Relaxed structures: SnSSe

The S and Se atoms of SnSSe were arranged in different patterns on the sites that they share. All patterns used one cell of 15 atoms with 10 of these sites, and the atoms and the lattice relaxed.

SnSSe (P3m1), P3m1 order with 20% unlike pairs, relaxed in r2SCAN+D3(BJ) (VASP):
{"group": "P3m1", "cell": {"a": 3.743, "c": 30.423}, "sites": [["S", "1a", 0, 0, 0.1516], ["S", "1a", 0, 0, 0.7515], ["S", "1c", "2/3", "1/3", 0.2458], ["S", "1c", "2/3", "1/3", 0.6544], ["S", "1c", "2/3", "1/3", 0.8457], ["Se", "1a", 0, 0, 0.3462], ["Se", "1a", 0, 0, 0.5546], ["Se", "1a", 0, 0, 0.9461], ["Se", "1c", "2/3", "1/3", 0.0512], ["Se", "1c", "2/3", "1/3", 0.4514], ["Sn", "1b", "1/3", "2/3", 0.1987], ["Sn", "1b", "1/3", "2/3", 0.3988], ["Sn", "1b", "1/3", "2/3", 0.607], ["Sn", "1b", "1/3", "2/3", 0.7985], ["Sn", "1b", "1/3", "2/3", 0.9986]]}

SnSSe (P3m1), P3m1 order with 20% unlike pairs, relaxed in rev-vdW-DF2 (VASP):
{"group": "P3m1", "cell": {"a": 3.777, "c": 29.887}, "sites": [["S", "1a", 0, 0, 0.1499], ["S", "1a", 0, 0, 0.7499], ["S", "1c", "2/3", "1/3", 0.2473], ["S", "1c", "2/3", "1/3", 0.6564], ["S", "1c", "2/3", "1/3", 0.8472], ["Se", "1a", 0, 0, 0.3443], ["Se", "1a", 0, 0, 0.5533], ["Se", "1a", 0, 0, 0.9441], ["Se", "1c", "2/3", "1/3", 0.0529], ["Se", "1c", "2/3", "1/3", 0.4531], ["Sn", "1b", "1/3", "2/3", 0.1986], ["Sn", "1b", "1/3", "2/3", 0.3986], ["Sn", "1b", "1/3", "2/3", 0.6075], ["Sn", "1b", "1/3", "2/3", 0.7984], ["Sn", "1b", "1/3", "2/3", 0.9985]]}

SnSSe (P3m1), P3m1 order with 20% unlike pairs, relaxed in LDA (CP2K):
{"group": "P3m1", "cell": {"a": 3.723, "c": 28.753}, "sites": [["S", "1a", 0, 0, 0.1482], ["S", "1a", 0, 0, 0.748], ["S", "1c", "2/3", "1/3", 0.248], ["S", "1c", "2/3", "1/3", 0.6597], ["S", "1c", "2/3", "1/3", 0.8477], ["Se", "1a", 0, 0, 0.3427], ["Se", "1a", 0, 0, 0.5545], ["Se", "1a", 0, 0, 0.9429], ["Se", "1c", "2/3", "1/3", 0.0535], ["Se", "1c", "2/3", "1/3", 0.4534], ["Sn", "1b", "1/3", "2/3", 0.1981], ["Sn", "1b", "1/3", "2/3", 0.398], ["Sn", "1b", "1/3", "2/3", 0.6096], ["Sn", "1b", "1/3", "2/3", 0.7977], ["Sn", "1b", "1/3", "2/3", 0.9981]]}

SnSSe (P3m1), P3m1 order with 50% unlike pairs, relaxed in LDA (CP2K):
{"group": "P3m1", "cell": {"a": 3.722, "c": 5.76}, "sites": [["S", "1a", 0, 0, 0.7508], ["Se", "1c", "2/3", "1/3", 0.2764], ["Sn", "1b", "1/3", "2/3", 0.0025]]}

SnSSe (P3m1), P3m1 order with 40% unlike pairs, relaxed in r2SCAN+D3(BJ) (VASP):
{"group": "P3m1", "cell": {"a": 3.743, "c": 30.414}, "sites": [["S", "1a", 0, 0, 0.152], ["S", "1a", 0, 0, 0.3521], ["S", "1a", 0, 0, 0.7516], ["S", "1a", 0, 0, 0.9518], ["S", "1c", "2/3", "1/3", 0.655], ["Se", "1a", 0, 0, 0.5553], ["Se", "1c", "2/3", "1/3", 0.0516], ["Se", "1c", "2/3", "1/3", 0.2518], ["Se", "1c", "2/3", "1/3", 0.4519], ["Se", "1c", "2/3", "1/3", 0.8514], ["Sn", "1b", "1/3", "2/3", 0.1995], ["Sn", "1b", "1/3", "2/3", 0.3995], ["Sn", "1b", "1/3", "2/3", 0.6078], ["Sn", "1b", "1/3", "2/3", 0.7991], ["Sn", "1b", "1/3", "2/3", 0.9993]]}

SnSSe (P3m1), P3m1 order with 40% unlike pairs, relaxed in rev-vdW-DF2 (VASP):
{"group": "P3m1", "cell": {"a": 3.776, "c": 29.905}, "sites": [["S", "1a", 0, 0, 0.1502], ["S", "1a", 0, 0, 0.3504], ["S", "1a", 0, 0, 0.75], ["S", "1a", 0, 0, 0.95], ["S", "1c", "2/3", "1/3", 0.6571], ["Se", "1a", 0, 0, 0.554], ["Se", "1c", "2/3", "1/3", 0.0531], ["Se", "1c", "2/3", "1/3", 0.2533], ["Se", "1c", "2/3", "1/3", 0.4536], ["Se", "1c", "2/3", "1/3", 0.853], ["Sn", "1b", "1/3", "2/3", 0.1993], ["Sn", "1b", "1/3", "2/3", 0.3994], ["Sn", "1b", "1/3", "2/3", 0.6083], ["Sn", "1b", "1/3", "2/3", 0.799], ["Sn", "1b", "1/3", "2/3", 0.999]]}

SnSSe (P3m1), P3m1 order with 40% unlike pairs, relaxed in LDA (CP2K):
{"group": "P3m1", "cell": {"a": 3.723, "c": 28.767}, "sites": [["S", "1a", 0, 0, 0.1485], ["S", "1a", 0, 0, 0.3484], ["S", "1a", 0, 0, 0.7483], ["S", "1a", 0, 0, 0.9485], ["S", "1c", "2/3", "1/3", 0.6605], ["Se", "1a", 0, 0, 0.5554], ["Se", "1c", "2/3", "1/3", 0.0538], ["Se", "1c", "2/3", "1/3", 0.2537], ["Se", "1c", "2/3", "1/3", 0.4537], ["Se", "1c", "2/3", "1/3", 0.8534], ["Sn", "1b", "1/3", "2/3", 0.1988], ["Sn", "1b", "1/3", "2/3", 0.3987], ["Sn", "1b", "1/3", "2/3", 0.6106], ["Sn", "1b", "1/3", "2/3", 0.7985], ["Sn", "1b", "1/3", "2/3", 0.9989]]}

SnSSe (P3m1), P3m1 order with 10% unlike pairs, relaxed in LDA (CP2K):
{"group": "P3m1", "cell": {"a": 3.723, "c": 28.76}, "sites": [["S", "1a", 0, 0, 0.1435], ["S", "1a", 0, 0, 0.9544], ["S", "1c", "2/3", "1/3", 0.0539], ["S", "1c", "2/3", "1/3", 0.2432], ["S", "1c", "2/3", "1/3", 0.866], ["Se", "1a", 0, 0, 0.3382], ["Se", "1a", 0, 0, 0.5493], ["Se", "1a", 0, 0, 0.7608], ["Se", "1c", "2/3", "1/3", 0.4489], ["Se", "1c", "2/3", "1/3", 0.6601], ["Sn", "1b", "1/3", "2/3", 0.0042], ["Sn", "1b", "1/3", "2/3", 0.1932], ["Sn", "1b", "1/3", "2/3", 0.3934], ["Sn", "1b", "1/3", "2/3", 0.6047], ["Sn", "1b", "1/3", "2/3", 0.8159]]}
